Crystal record: BaPbMgO2Br2 (Cm)

BaPbMgO2Br2 was modelled from BaPbHgO2Br2 (Cm) by replacing Hg by Mg.

How was it computed?
Structure relaxed by r2SCAN in our DFT code. Also run on that structure: the hybrid HSE06 (our DFT code). Relaxed separately: PBEsol (our DFT code).

Computing times, on virtual CPUs of a shared Intel Xeon server
Method | k-points | One run
r2SCAN (our DFT code) | 7×7×4 | 2.5 min on 1 CPU
PBEsol (our DFT code) | 7×7×4 | 2 min on 1 CPU
TASK (VASP) | 7×7×4 | not given
r2SCAN+rVV10 (our DFT code) | 7×7×4 | 77 s on 1 CPU
revM06 (VASP) | 4×4×2 | not given
HSE06 (our DFT code) | 4×4×2 | 85 s on 1 CPU
One run is the wall time to compute the 7-atom cell from scratch, at fixed geometry with those k-points, plus any analysis of its bands, orbitals and charges, which differs between methods.

Spin-orbit coupling is left out of the properties listed below, though the crystal holds Pb. The formation energy's elemental references include the Br2 molecule.

What does the calculation predict?
Band gap (eV): r2SCAN gives 3.22, HSE06 gives 3.80, PBEsol gives 2.70
Formation energy (eV/atom): r2SCAN gives −2.193, PBEsol gives −2.012
Volume per atom (Å³): r2SCAN gives 23.40, PBEsol gives 22.70
Mean static permittivity: r2SCAN gives 13.0, PBEsol gives 13.0
Bulk modulus (GPa): PBEsol gives 35
Harmonic-mean electron mass (m_e): r2SCAN gives 0.719, PBEsol gives 0.674

In r2SCAN the gap is direct; the conduction edge is mainly Pb p. revM06 typically makes a semiconductor's gap 1.3 eV too wide. The hybrid revM06 in the program VASP disagrees on the band gap, giving 5.52 eV.

What is known of its stability?
At 0 K, r2SCAN finds no imaginary vibration at the zone centre.

Where are the atoms?
Monoclinic, Cm (No. 8), with a = 12.212 Å, b = 3.998 Å, c = 7.848 Å, β = 121.3°
O 2a (0.3548, 0, 0.793), 2a (0.0029, 0, 0.669)
Br 2a (0.6147, 0, 0.421), 2a (0.7329, 0, 0.021)
Ba 2a (0.9939, 0, 0.993)
Mg 2a (0.1774, 0, 0.724)
Pb 2a (0.3832, 0, 0.530)

Ba has 3 O at 2.57 to 2.61 Å; Mg has 4 Br at 2.87 to 2.89 and 2 O at 1.94 Å; Pb has 3 O at 2.26 to 2.38 Å.